Relaxed structures: Ti3Si4C7

In Ti3Si4C7, every Ti atom was replaced by Ge, Zr or Hf. Each began in the structure of Ti3Si4C7, and the atoms and the lattice relaxed within its symmetry.

Ti3Si4C7 (R3m), relaxed in vdW-DF3-opt2 (Quantum ESPRESSO):
{"group": "R3m", "cell": {"a": 3.167, "c": 55.727}, "sites": [["C", "3a", 0, 0, 0.1559], ["C", "3a", 0, 0, 0.2458], ["C", "3a", 0, 0, 0.3928], ["C", "3a", 0, 0, 0.5342], ["C", "3a", 0, 0, 0.6815], ["C", "3a", 0, 0, 0.7776], ["C", "3a", 0, 0, 0.9633], ["Si", "3a", 0, 0, 0.1901], ["Si", "3a", 0, 0, 0.5687], ["Si", "3a", 0, 0, 0.7157], ["Si", "3a", 0, 0, 0.8115], ["Ti", "3a", 0, 0, 0.2831], ["Ti", "3a", 0, 0, 0.4299], ["Ti", "3a", 0, 0, 0]]}

Ti3Si4C7 (R3m), relaxed in r2SCAN+rVV10+SOC (our DFT code):
{"group": "R3m", "cell": {"a": 3.161, "c": 55.562}, "sites": [["C", "3a", 0, 0, 0.0367], ["C", "3a", 0, 0, 0.2223], ["C", "3a", 0, 0, 0.3184], ["C", "3a", 0, 0, 0.4659], ["C", "3a", 0, 0, 0.6072], ["C", "3a", 0, 0, 0.7544], ["C", "3a", 0, 0, 0.8441], ["Si", "3a", 0, 0, 0.1885], ["Si", "3a", 0, 0, 0.2843], ["Si", "3a", 0, 0, 0.4314], ["Si", "3a", 0, 0, 0.8099], ["Ti", "3a", 0, 0, 0.57], ["Ti", "3a", 0, 0, 0.7169], ["Ti", "3a", 0, 0, 0.9998]]}

Ti3Si4C7 (R3m), relaxed in HSE12s+SOC (our DFT code):
{"group": "R3m", "cell": {"a": 3.154, "c": 55.278}, "sites": [["C", "3a", 0, 0, 0.0367], ["C", "3a", 0, 0, 0.2225], ["C", "3a", 0, 0, 0.3186], ["C", "3a", 0, 0, 0.4659], ["C", "3a", 0, 0, 0.6072], ["C", "3a", 0, 0, 0.7543], ["C", "3a", 0, 0, 0.8442], ["Si", "3a", 0, 0, 0.1885], ["Si", "3a", 0, 0, 0.2844], ["Si", "3a", 0, 0, 0.4314], ["Si", "3a", 0, 0, 0.8099], ["Ti", "3a", 0, 0, 0.5699], ["Ti", "3a", 0, 0, 0.7168], ["Ti", "3a", 0, 0, 0.9997]]}

Ge3Si4C7 (R3m), relaxed in PBEsol (our DFT code):
{"group": "R3m", "cell": {"a": 3.143, "c": 53.974}, "sites": [["C", "3a", 0, 0, 0.1551], ["C", "3a", 0, 0, 0.2479], ["C", "3a", 0, 0, 0.3925], ["C", "3a", 0, 0, 0.5348], ["C", "3a", 0, 0, 0.68], ["C", "3a", 0, 0, 0.7757], ["C", "3a", 0, 0, 0.9641], ["Ge", "3a", 0, 0, 0.0006], ["Ge", "3a", 0, 0, 0.2847], ["Ge", "3a", 0, 0, 0.4295], ["Si", "3a", 0, 0, 0.1901], ["Si", "3a", 0, 0, 0.5699], ["Si", "3a", 0, 0, 0.7148], ["Si", "3a", 0, 0, 0.8104]]}

Ge3Si4C7 (R3m), relaxed in vdW-DF3-opt2 (Quantum ESPRESSO):
{"group": "R3m", "cell": {"a": 3.154, "c": 54.195}, "sites": [["C", "3a", 0, 0, 0.1551], ["C", "3a", 0, 0, 0.2479], ["C", "3a", 0, 0, 0.3925], ["C", "3a", 0, 0, 0.5348], ["C", "3a", 0, 0, 0.68], ["C", "3a", 0, 0, 0.7757], ["C", "3a", 0, 0, 0.9641], ["Ge", "3a", 0, 0, 0.0005], ["Ge", "3a", 0, 0, 0.2847], ["Ge", "3a", 0, 0, 0.4294], ["Si", "3a", 0, 0, 0.1901], ["Si", "3a", 0, 0, 0.5699], ["Si", "3a", 0, 0, 0.7148], ["Si", "3a", 0, 0, 0.8104]]}

Ge3Si4C7 (R3m), relaxed in r2SCAN+rVV10+SOC (our DFT code):
{"group": "R3m", "cell": {"a": 3.139, "c": 53.927}, "sites": [["C", "3a", 0, 0, 0.1551], ["C", "3a", 0, 0, 0.2479], ["C", "3a", 0, 0, 0.3925], ["C", "3a", 0, 0, 0.5348], ["C", "3a", 0, 0, 0.68], ["C", "3a", 0, 0, 0.7757], ["C", "3a", 0, 0, 0.9641], ["Ge", "3a", 0, 0, 0.0006], ["Ge", "3a", 0, 0, 0.2848], ["Ge", "3a", 0, 0, 0.4294], ["Si", "3a", 0, 0, 0.1901], ["Si", "3a", 0, 0, 0.57], ["Si", "3a", 0, 0, 0.7148], ["Si", "3a", 0, 0, 0.8104]]}

Ge3Si4C7 (R3m), relaxed in HSE06 (our DFT code):
{"group": "R3m", "cell": {"a": 3.139, "c": 53.898}, "sites": [["C", "3a", 0, 0, 0.1551], ["C", "3a", 0, 0, 0.2479], ["C", "3a", 0, 0, 0.3926], ["C", "3a", 0, 0, 0.5348], ["C", "3a", 0, 0, 0.68], ["C", "3a", 0, 0, 0.7757], ["C", "3a", 0, 0, 0.9641], ["Ge", "3a", 0, 0, 0.0006], ["Ge", "3a", 0, 0, 0.2847], ["Ge", "3a", 0, 0, 0.4295], ["Si", "3a", 0, 0, 0.1901], ["Si", "3a", 0, 0, 0.5699], ["Si", "3a", 0, 0, 0.7148], ["Si", "3a", 0, 0, 0.8104]]}

Ge3Si4C7 (R3m), relaxed in HSE12s+SOC (our DFT code):
{"group": "R3m", "cell": {"a": 3.13, "c": 53.752}, "sites": [["C", "3a", 0, 0, 0.1551], ["C", "3a", 0, 0, 0.2479], ["C", "3a", 0, 0, 0.3926], ["C", "3a", 0, 0, 0.5348], ["C", "3a", 0, 0, 0.68], ["C", "3a", 0, 0, 0.7757], ["C", "3a", 0, 0, 0.9641], ["Ge", "3a", 0, 0, 0.0006], ["Ge", "3a", 0, 0, 0.2847], ["Ge", "3a", 0, 0, 0.4295], ["Si", "3a", 0, 0, 0.1901], ["Si", "3a", 0, 0, 0.5699], ["Si", "3a", 0, 0, 0.7148], ["Si", "3a", 0, 0, 0.8104]]}

Zr3Si4C7 (R3m), unstable to distortion according to a learned potential, relaxed in vdW-DF3-opt2 (Quantum ESPRESSO):
{"group": "R3m", "cell": {"a": 3.268, "c": 58.408}, "sites": [["C", "3a", 0, 0, 0.1568], ["C", "3a", 0, 0, 0.242], ["C", "3a", 0, 0, 0.3929], ["C", "3a", 0, 0, 0.5327], ["C", "3a", 0, 0, 0.684], ["C", "3a", 0, 0, 0.7809], ["C", "3a", 0, 0, 0.963], ["Si", "3a", 0, 0, 0.1895], ["Si", "3a", 0, 0, 0.5657], ["Si", "3a", 0, 0, 0.7165], ["Si", "3a", 0, 0, 0.8132], ["Zr", "3a", 0, 0, 0.0006], ["Zr", "3a", 0, 0, 0.2807], ["Zr", "3a", 0, 0, 0.4314]]}

Zr3Si4C7 (R3m), unstable to distortion according to a learned potential, relaxed in r2SCAN+rVV10+SOC (our DFT code):
{"group": "R3m", "cell": {"a": 3.265, "c": 58.224}, "sites": [["C", "3a", 0, 0, 0.1568], ["C", "3a", 0, 0, 0.2419], ["C", "3a", 0, 0, 0.3929], ["C", "3a", 0, 0, 0.5326], ["C", "3a", 0, 0, 0.6841], ["C", "3a", 0, 0, 0.781], ["C", "3a", 0, 0, 0.963], ["Si", "3a", 0, 0, 0.1894], ["Si", "3a", 0, 0, 0.5655], ["Si", "3a", 0, 0, 0.7165], ["Si", "3a", 0, 0, 0.8132], ["Zr", "3a", 0, 0, 0.0009], ["Zr", "3a", 0, 0, 0.2807], ["Zr", "3a", 0, 0, 0.4315]]}

Zr3Si4C7 (R3m), unstable to distortion according to a learned potential, relaxed in HSE12s+SOC (our DFT code):
{"group": "R3m", "cell": {"a": 3.262, "c": 57.951}, "sites": [["C", "3a", 0, 0, 0.1567], ["C", "3a", 0, 0, 0.242], ["C", "3a", 0, 0, 0.393], ["C", "3a", 0, 0, 0.5326], ["C", "3a", 0, 0, 0.6839], ["C", "3a", 0, 0, 0.7808], ["C", "3a", 0, 0, 0.963], ["Si", "3a", 0, 0, 0.1895], ["Si", "3a", 0, 0, 0.5655], ["Si", "3a", 0, 0, 0.7164], ["Si", "3a", 0, 0, 0.8132], ["Zr", "3a", 0, 0, 0.001], ["Zr", "3a", 0, 0, 0.2808], ["Zr", "3a", 0, 0, 0.4316]]}

Hf3Si4C7 (R3m), unstable to distortion according to a learned potential, relaxed in vdW-DF3-opt2 (Quantum ESPRESSO):
{"group": "R3m", "cell": {"a": 3.266, "c": 57.951}, "sites": [["C", "3a", 0, 0, 0.0369], ["C", "3a", 0, 0, 0.2196], ["C", "3a", 0, 0, 0.3164], ["C", "3a", 0, 0, 0.4671], ["C", "3a", 0, 0, 0.607], ["C", "3a", 0, 0, 0.7574], ["C", "3a", 0, 0, 0.8434], ["Hf", "3a", 0, 0, 0.5688], ["Hf", "3a", 0, 0, 0.7189], ["Hf", "3a", 0, 0, 0.9994], ["Si", "3a", 0, 0, 0.1871], ["Si", "3a", 0, 0, 0.2837], ["Si", "3a", 0, 0, 0.4339], ["Si", "3a", 0, 0, 0.8104]]}

Hf3Si4C7 (R3m), unstable to distortion according to a learned potential, relaxed in r2SCAN+rVV10+SOC (our DFT code):
{"group": "R3m", "cell": {"a": 3.253, "c": 57.608}, "sites": [["C", "3a", 0, 0, 0.0369], ["C", "3a", 0, 0, 0.2197], ["C", "3a", 0, 0, 0.3165], ["C", "3a", 0, 0, 0.4671], ["C", "3a", 0, 0, 0.6071], ["C", "3a", 0, 0, 0.7573], ["C", "3a", 0, 0, 0.8434], ["Hf", "3a", 0, 0, 0.5687], ["Hf", "3a", 0, 0, 0.7187], ["Hf", "3a", 0, 0, 0.9992], ["Si", "3a", 0, 0, 0.1872], ["Si", "3a", 0, 0, 0.2838], ["Si", "3a", 0, 0, 0.4339], ["Si", "3a", 0, 0, 0.8105]]}

Hf3Si4C7 (R3m), unstable to distortion according to a learned potential, relaxed in HSE12s+SOC (our DFT code):
{"group": "R3m", "cell": {"a": 3.257, "c": 57.54}, "sites": [["C", "3a", 0, 0, 0.1566], ["C", "3a", 0, 0, 0.2425], ["C", "3a", 0, 0, 0.393], ["C", "3a", 0, 0, 0.5328], ["C", "3a", 0, 0, 0.6835], ["C", "3a", 0, 0, 0.7804], ["C", "3a", 0, 0, 0.963], ["Hf", "3a", 0, 0, 0.0009], ["Hf", "3a", 0, 0, 0.2812], ["Hf", "3a", 0, 0, 0.4315], ["Si", "3a", 0, 0, 0.1895], ["Si", "3a", 0, 0, 0.5659], ["Si", "3a", 0, 0, 0.7163], ["Si", "3a", 0, 0, 0.8129]]}

Hf3Si4C7 (R3m), held on the lattice of Ti3Si4C7, relaxed in vdW-DF3-opt2 (Quantum ESPRESSO):
{"group": "R3m", "cell": {"a": 3.167, "c": 55.728}, "sites": [["C", "3a", 0, 0, 0.0371], ["C", "3a", 0, 0, 0.2193], ["C", "3a", 0, 0, 0.3161], ["C", "3a", 0, 0, 0.4673], ["C", "3a", 0, 0, 0.6072], ["C", "3a", 0, 0, 0.758], ["C", "3a", 0, 0, 0.8433], ["Hf", "3a", 0, 0, 0.5689], ["Hf", "3a", 0, 0, 0.7194], ["Hf", "3a", 0, 0, 0.9995], ["Si", "3a", 0, 0, 0.1866], ["Si", "3a", 0, 0, 0.2832], ["Si", "3a", 0, 0, 0.4339], ["Si", "3a", 0, 0, 0.8102]]}

Hf3Si4C7 (R3m), held on the lattice of Ti3Si4C7, relaxed in r2SCAN+rVV10+SOC (our DFT code):
{"group": "R3m", "cell": {"a": 3.161, "c": 55.562}, "sites": [["C", "3a", 0, 0, 0.037], ["C", "3a", 0, 0, 0.2195], ["C", "3a", 0, 0, 0.3162], ["C", "3a", 0, 0, 0.4672], ["C", "3a", 0, 0, 0.6072], ["C", "3a", 0, 0, 0.7577], ["C", "3a", 0, 0, 0.8434], ["Hf", "3a", 0, 0, 0.5689], ["Hf", "3a", 0, 0, 0.7192], ["Hf", "3a", 0, 0, 0.9994], ["Si", "3a", 0, 0, 0.1868], ["Si", "3a", 0, 0, 0.2834], ["Si", "3a", 0, 0, 0.4339], ["Si", "3a", 0, 0, 0.8102]]}

Hf3Si4C7 (R3m), held on the lattice of Ti3Si4C7, relaxed in HSE12s+SOC (our DFT code):
{"group": "R3m", "cell": {"a": 3.154, "c": 55.278}, "sites": [["C", "3a", 0, 0, 0.1566], ["C", "3a", 0, 0, 0.2421], ["C", "3a", 0, 0, 0.3929], ["C", "3a", 0, 0, 0.5326], ["C", "3a", 0, 0, 0.6838], ["C", "3a", 0, 0, 0.7806], ["C", "3a", 0, 0, 0.9629], ["Hf", "3a", 0, 0, 0.0007], ["Hf", "3a", 0, 0, 0.2807], ["Hf", "3a", 0, 0, 0.4313], ["Si", "3a", 0, 0, 0.1898], ["Si", "3a", 0, 0, 0.5659], ["Si", "3a", 0, 0, 0.7167], ["Si", "3a", 0, 0, 0.8133]]}
